Rh4AuMg3 (I4/mmm)

This crystal was derived from Rh4AuIn3 (P4/mmm) by replacing In by Mg, then rearranging the Mg and Au atoms into a pattern of space group I4/mmm.

The geometry is from r2SCAN (VASP, 450 eV cutoff) under symmetry constraints. Single-point runs followed with BEEF-vdW (VASP). Values from PBEsol (VASP) and the machine-learned potential PET-MAD-S 1.6 follow a separate relaxation.

Computing times, on virtual CPUs of a shared Intel Xeon server
Method | k-points | One run
r2SCAN (VASP) | 6×6×6 | not given
r2SCAN (GPAW) | 6×6×6 | 13 min on 8 CPUs
PBEsol (VASP) | 6×6×6 | not given
BEEF-vdW (VASP) | 6×6×6 | not given
PET-MAD-S 1.6 | n/a | under 1 s on 1 CPU
One run is the wall time to compute the 16-atom cell from scratch, at fixed geometry with those k-points, plus any analysis of its bands, orbitals and charges, which differs between methods.

BEEF-vdW is a GGA with nonlocal correlation for dispersion forces, fitted with surface chemistry in mind. The density of states is a broadened average over interpolated bands, and can be 20% or more from the value at the Fermi level itself.

Tetragonal, I4/mmm (No. 139), with a = 6.200 Å, c = 12.407 Å
Rh 8h (0.257, 0.257, 0), 8f (1/4, 1/4, 1/4)
Mg 8g (0, 1/2, 0.1246), 4e (0, 0, 0.3705)
Au 4e (0, 0, 0.1244)

Property | Method and value
Formation energy (eV/atom) | r2SCAN gives −0.338, PBEsol gives −0.274, PET-MAD-S 1.6 gives −0.350
Volume per atom (Å³) | r2SCAN gives 14.90, PBEsol gives 14.74, PET-MAD-S 1.6 gives 14.88
Bulk modulus (GPa) | PET-MAD-S 1.6 gives 146
Density of states within 0.4 eV of E_F (states/eV per atom) | r2SCAN gives 0.71, PBEsol gives 0.75, BEEF-vdW gives 0.77

It has no band gap in r2SCAN, and the states at the Fermi level are mainly Rh d.

At 0 K, PET-MAD-S 1.6 finds no imaginary vibration in a supercell of 64 atoms.